Relaxed structures: Ti2S3Te

Biaxial strain was applied to Ti2S3Te in the (0001) plane. Positive strain is tensile. Indices refer to the conventional cell of the ordered crystal (P3m1). The atoms and the rest of the lattice relaxed, so that the only stress is the imposed one.

Ti2S3Te (P3m1), -2% biaxial strain in the (0001) plane, relaxed in PBE+D3(BJ) (VASP):
{"group": "P3m1", "cell": {"a": 3.296, "c": 12.327}, "sites": [["S", "1b", "1/3", "2/3", 0.6089], ["S", "1c", "2/3", "1/3", 0.1371], ["S", "1c", "2/3", "1/3", 0.381], ["Te", "1b", "1/3", "2/3", 0.8908], ["Ti", "1b", "1/3", "2/3", 0.2601], ["Ti", "1c", "2/3", "1/3", 0.722]]}

Ti2S3Te (P3m1), -1% biaxial strain in the (0001) plane, relaxed in PBE+D3(BJ) (VASP):
{"group": "P3m1", "cell": {"a": 3.33, "c": 12.28}, "sites": [["S", "1b", "1/3", "2/3", 0.6099], ["S", "1c", "2/3", "1/3", 0.1374], ["S", "1c", "2/3", "1/3", 0.3809], ["Te", "1b", "1/3", "2/3", 0.8896], ["Ti", "1b", "1/3", "2/3", 0.2602], ["Ti", "1c", "2/3", "1/3", 0.722]]}

Ti2S3Te (P3m1), +1% biaxial strain in the (0001) plane, relaxed in PBE+D3(BJ) (VASP):
{"group": "P3m1", "cell": {"a": 3.397, "c": 12.178}, "sites": [["S", "1b", "1/3", "2/3", 0.6119], ["S", "1c", "2/3", "1/3", 0.1376], ["S", "1c", "2/3", "1/3", 0.3806], ["Te", "1b", "1/3", "2/3", 0.888], ["Ti", "1b", "1/3", "2/3", 0.2601], ["Ti", "1c", "2/3", "1/3", 0.7218]]}

Ti2S3Te (P3m1), +2% biaxial strain in the (0001) plane, relaxed in PBE+D3(BJ) (VASP):
{"group": "P3m1", "cell": {"a": 3.431, "c": 12.08}, "sites": [["S", "1b", "1/3", "2/3", 0.6127], ["S", "1c", "2/3", "1/3", 0.1371], ["S", "1c", "2/3", "1/3", 0.3806], ["Te", "1b", "1/3", "2/3", 0.8879], ["Ti", "1b", "1/3", "2/3", 0.2598], ["Ti", "1c", "2/3", "1/3", 0.722]]}

Ti2S3Te (P3m1), +2% biaxial strain in the (0001) plane, other dimensions held, relaxed in PBE+D3(BJ) (VASP):
{"group": "P3m1", "cell": {"a": 3.431, "c": 12.232}, "sites": [["S", "1b", "1/3", "2/3", 0.614], ["S", "1c", "2/3", "1/3", 0.1384], ["S", "1c", "2/3", "1/3", 0.3794], ["Te", "1b", "1/3", "2/3", 0.8864], ["Ti", "1b", "1/3", "2/3", 0.2597], ["Ti", "1c", "2/3", "1/3", 0.7222]]}
